Relaxed structures: Zr4Co4BiSb3

In Zr4Co4BiSb3, every Bi atom was replaced by P or As. Each began in the structure of Zr4Co4BiSb3, and the atoms and the lattice relaxed within its symmetry.

Zr4Co4BiSb3 (P-43m), relaxed in RPBE (SIESTA):
{"group": "P-43m", "cell": {"a": 6.182}, "sites": [["Bi", "1b", 0.5, 0.5, 0.5], ["Co", "4e", 0.2468, 0.2468, 0.7532], ["Sb", "3d", 0, 0, 0.5], ["Zr", "1a", 0, 0, 0], ["Zr", "3c", 0, 0.5, 0.5]]}

Zr4Co4Sb3As (P-43m), relaxed in PBEsol (GPAW):
{"group": "P-43m", "cell": {"a": 5.96}, "sites": [["As", "1b", 0.5, 0.5, 0.5], ["Co", "4e", 0.2537, 0.2537, 0.7463], ["Sb", "3d", 0, 0, 0.5], ["Zr", "1a", 0, 0, 0], ["Zr", "3c", 0, 0.5, 0.5]]}

Zr4Co4Sb3As (P-43m), relaxed in RPBE (SIESTA):
{"group": "P-43m", "cell": {"a": 6.092}, "sites": [["As", "1b", 0.5, 0.5, 0.5], ["Co", "4e", 0.2535, 0.2535, 0.7465], ["Sb", "3d", 0, 0, 0.5], ["Zr", "1a", 0, 0, 0], ["Zr", "3c", 0, 0.5, 0.5]]}
